Relaxed structures: Ga4Se3S

Biaxial strain was applied to Ga4Se3S in the (0001) plane. Positive strain is tensile. The atoms and the rest of the lattice relaxed, so that the only stress is the imposed one.

Ga4Se3S (P3m1), relaxed in LDA (GPAW):
{"group": "P3m1", "cell": {"a": 3.685, "c": 15.498}, "sites": [["Ga", "1a", 0, 0, 0.0753], ["Ga", "1a", 0, 0, 0.9198], ["Ga", "1c", "2/3", "1/3", 0.427], ["Ga", "1c", "2/3", "1/3", 0.5829], ["S", "1b", "1/3", "2/3", 0.6492], ["Se", "1b", "1/3", "2/3", 0.3504], ["Se", "1c", "2/3", "1/3", 0.1522], ["Se", "1c", "2/3", "1/3", 0.8432]]}

Ga4Se3S (P3m1), -1.2% biaxial strain in the (0001) plane, relaxed in PBE+D3(BJ) (VASP):
{"group": "P3m1", "cell": {"a": 3.684, "c": 15.837}, "sites": [["Ga", "1a", 0, 0, 0.0748], ["Ga", "1a", 0, 0, 0.9207], ["Ga", "1c", "2/3", "1/3", 0.4277], ["Ga", "1c", "2/3", "1/3", 0.5821], ["S", "1b", "1/3", "2/3", 0.6481], ["Se", "1b", "1/3", "2/3", 0.3508], ["Se", "1c", "2/3", "1/3", 0.1518], ["Se", "1c", "2/3", "1/3", 0.8439]]}

Ga4Se3S (P3m1), -2.4% biaxial strain in the (0001) plane, relaxed in PBE+D3(BJ) (VASP):
{"group": "P3m1", "cell": {"a": 3.639, "c": 15.949}, "sites": [["Ga", "1a", 0, 0, 0.0743], ["Ga", "1a", 0, 0, 0.9214], ["Ga", "1c", "2/3", "1/3", 0.4282], ["Ga", "1c", "2/3", "1/3", 0.5813], ["S", "1b", "1/3", "2/3", 0.6483], ["Se", "1b", "1/3", "2/3", 0.3505], ["Se", "1c", "2/3", "1/3", 0.1521], ["Se", "1c", "2/3", "1/3", 0.8439]]}

Ga4Se3S (P3m1), -3.6% biaxial strain in the (0001) plane, relaxed in PBE+D3(BJ) (VASP):
{"group": "P3m1", "cell": {"a": 3.595, "c": 16.055}, "sites": [["Ga", "1a", 0, 0, 0.0737], ["Ga", "1a", 0, 0, 0.9221], ["Ga", "1c", "2/3", "1/3", 0.4287], ["Ga", "1c", "2/3", "1/3", 0.5807], ["S", "1b", "1/3", "2/3", 0.6486], ["Se", "1b", "1/3", "2/3", 0.3502], ["Se", "1c", "2/3", "1/3", 0.1523], ["Se", "1c", "2/3", "1/3", 0.8436]]}

Ga4Se3S (P3m1), -3.6% biaxial strain in the (0001) plane, relaxed in LDA (GPAW):
{"group": "P3m1", "cell": {"a": 3.552, "c": 15.91}, "sites": [["Ga", "1a", 0, 0, 0.0733], ["Ga", "1a", 0, 0, 0.922], ["Ga", "1c", "2/3", "1/3", 0.4289], ["Ga", "1c", "2/3", "1/3", 0.5805], ["S", "1b", "1/3", "2/3", 0.6495], ["Se", "1b", "1/3", "2/3", 0.3501], ["Se", "1c", "2/3", "1/3", 0.1523], ["Se", "1c", "2/3", "1/3", 0.8433]]}

Ga4Se3S (P3m1), -3.6% biaxial strain in the (0001) plane, other dimensions held, relaxed in PBE+D3(BJ) (VASP):
{"group": "P3m1", "cell": {"a": 3.595, "c": 15.725}, "sites": [["Ga", "1a", 0, 0, 0.075], ["Ga", "1a", 0, 0, 0.9208], ["Ga", "1c", "2/3", "1/3", 0.4275], ["Ga", "1c", "2/3", "1/3", 0.5821], ["S", "1b", "1/3", "2/3", 0.651], ["Se", "1b", "1/3", "2/3", 0.3477], ["Se", "1c", "2/3", "1/3", 0.1549], ["Se", "1c", "2/3", "1/3", 0.8412]]}
